Relaxed structures: SrPd2SiAs

One point defect at a time was put into SrPd2SiAs: As vacancy; Pd interstitial. The perfect cell has 25 atoms. Its lattice was held, and the atoms relaxed.

SrPd2SiAs (I4mm), relaxed in PBEsol:
{"group": "I4mm", "cell": {"a": 4.286, "c": 10.087}, "sites": [["As", "2a", 0, 0, 0.3884], ["Pd", "4b", 0, 0.5, 0.2465], ["Si", "2a", 0, 0, 0.6318], ["Sr", "2a", 0, 0, 0.9999]]}

SrPd2SiAs (I4mm), relaxed in r2SCAN+D3(BJ):
{"group": "I4mm", "cell": {"a": 4.29, "c": 10.126}, "sites": [["As", "2a", 0, 0, 0.3913], ["Pd", "4b", 0, 0.5, 0.2455], ["Si", "2a", 0, 0, 0.631], ["Sr", "2a", 0, 0, 0.9996]]}

A neutral As vacancy in SrPd2SiAs (I4mm), 25-atom cell, relaxed in r2SCAN:
{"group": "I4", "cell": {"a": 9.659, "c": 10.184}, "sites": [["As", "8c", 0.0966, 0.701, 0.3063], ["Pd", "4b", 0, 0.5, 0.4542], ["Pd", "8c", 0.0987, 0.1994, 0.4492], ["Pd", "8c", 0.1124, 0.2243, 0.966], ["Si", "2a", 0, 0, 0.5532], ["Si", "8c", 0.0993, 0.7016, 0.065], ["Sr", "2a", 0, 0, 0.1907], ["Sr", "8c", 0.0945, 0.7093, 0.7061]]}

A neutral As vacancy in SrPd2SiAs (I4mm), 25-atom cell, relaxed in PBEsol:
{"group": "I4", "cell": {"a": 9.584, "c": 10.087}, "sites": [["As", "8c", 0.1002, 0.699, 0.3111], ["Pd", "4b", 0, 0.5, 0.455], ["Pd", "8c", 0.1005, 0.2025, 0.4487], ["Pd", "8c", 0.1048, 0.2097, 0.9614], ["Si", "2a", 0, 0, 0.5516], ["Si", "8c", 0.0993, 0.701, 0.0672], ["Sr", "2a", 0, 0, 0.1967], ["Sr", "8c", 0.0958, 0.7081, 0.7027]]}

A neutral Pd interstitial in SrPd2SiAs (I4mm), 25-atom cell, relaxed in r2SCAN:
26
Lattice="-6.4796 -2.1599 -5.0918 -6.4796 -2.1599 5.0918 -2.1599 6.4796 5.0918" pbc="T T T"
Pd -6.479 0.01 -2.681
Pd -8.639 -2.16 -2.4
Sr -8.638 0.039 0.013
Sr -4.747 -0.02 -0.047
Pd -2.16 0 0.046
Si -10.77 -2.091 1.347
Si -2.157 2.093 1.317
Si -10.802 2.227 1.317
Si -6.48 2.16 1.378
Pd -8.639 -2.16 2.44
Pd -4.309 2.092 2.44
Pd -8.651 2.228 2.44
Pd -6.452 -0.042 2.543
Pd -10.812 0.097 2.486
Pd -6.507 4.362 2.543
As -12.959 0 3.928
As -8.647 0.068 3.856
As -4.312 4.252 3.856
As -4.284 0.055 4.005
As -8.676 4.265 4.005
Sr -14.691 2.18 5.045
Sr -10.801 2.121 5.105
Sr -6.48 2.16 5.066
Si -8.669 4.251 6.439
Pd -6.48 4.31 7.502
Pd -8.627 2.063 7.578

A neutral Pd interstitial in SrPd2SiAs (I4mm), 25-atom cell, relaxed in PBEsol:
26
Lattice="-6.4294 -2.1431 -5.0437 -6.4294 -2.1431 5.0437 -2.1431 6.4294 5.0437" pbc="T T T"
Pd -6.434 -0.001 -2.636
Pd -8.573 -2.143 -2.378
Sr -8.572 0.038 0.012
Sr -4.715 -0.014 -0.034
Pd -2.143 0 0.036
Si -10.694 -2.076 1.334
Si -2.139 2.087 1.3
Si -10.719 2.199 1.3
Si -6.429 2.143 1.369
Pd -8.573 -2.143 2.413
Pd -4.271 2.073 2.427
Pd -8.588 2.214 2.427
Pd -6.408 -0.048 2.534
Pd -10.736 0.086 2.47
Pd -6.451 4.334 2.534
As -8.585 0.071 3.803
As -4.274 4.216 3.803
As -12.859 0 3.872
As -4.261 0.044 3.939
As -8.598 4.243 3.939
Sr -6.429 2.143 5.019
Sr -14.573 2.157 5.01
Sr -10.716 2.105 5.056
Si -8.595 4.219 6.377
Pd -8.553 2.057 7.514
Pd -6.424 4.288 7.451

A neutral Pd interstitial in SrPd2SiAs (I4mm), 25-atom cell, relaxed in r2SCAN+D3(BJ):
26
Lattice="-6.4345 -2.1448 -5.0629 -6.4345 -2.1448 5.0629 -2.1448 6.4345 5.0629" pbc="T T T"
Pd -6.435 0.003 -2.662
Pd -8.579 -2.145 -2.388
Sr -8.575 0.035 0.011
Sr -4.713 -0.022 -0.045
Pd -2.145 0 0.043
Si -10.696 -2.078 1.331
Si -2.143 2.092 1.299
Si -10.726 2.198 1.299
Si -6.434 2.145 1.356
Pd -8.579 -2.145 2.424
Pd -4.28 2.079 2.425
Pd -8.589 2.21 2.425
Pd -6.412 -0.04 2.53
Pd -10.737 0.086 2.478
Pd -6.457 4.33 2.53
As -8.588 0.078 3.847
As -4.281 4.212 3.847
As -12.869 0 3.914
As -4.256 0.056 3.985
As -8.613 4.233 3.985
Sr -6.434 2.145 5.039
Sr -14.59 2.167 5.018
Sr -10.728 2.11 5.074
Si -8.608 4.223 6.394
Pd -8.567 2.059 7.541
Pd -6.434 4.286 7.464
